Relaxed structures: WGeSi

In WGeSi, one Si atom in 9 was replaced by Al, Cu or In. All runs used one cell of 27 atoms, in which the atoms and the lattice relaxed.

Cu substituting for Si in WGeSi (I4mm), 1 in 9, relaxed in PBEsol (GPAW):
{"group": "I4mm", "cell": {"a": 9.745, "c": 8.063}, "sites": [["Cu", "2a", 0, 0, 0.0016], ["Ge", "2a", 0, 0, 0.6837], ["Ge", "8c", 0.1608, 0.1608, 0.164], ["Ge", "8d", 0, 0.3343, 0.6663], ["Si", "8c", 0.1665, 0.1665, 0.4983], ["Si", "8d", 0, 0.3296, 0.9942], ["W", "2a", 0, 0, 0.3487], ["W", "8c", 0.1718, 0.1718, 0.8326], ["W", "8d", 0, 0.3341, 0.3362]]}

In substituting for Si in WGeSi (I4mm), 1 in 9, relaxed in PBEsol (GPAW):
{"group": "I4mm", "cell": {"a": 9.83, "c": 8.094}, "sites": [["Ge", "2a", 0, 0, 0.6709], ["Ge", "8c", 0.1693, 0.1693, 0.17], ["Ge", "8d", 0, 0.3345, 0.6664], ["In", "2a", 0, 0, 0.005], ["Si", "8c", 0.1662, 0.1662, 0.4966], ["Si", "8d", 0, 0.332, 0.9934], ["W", "2a", 0, 0, 0.3487], ["W", "8c", 0.1716, 0.1716, 0.8312], ["W", "8d", 0, 0.3342, 0.3363]]}
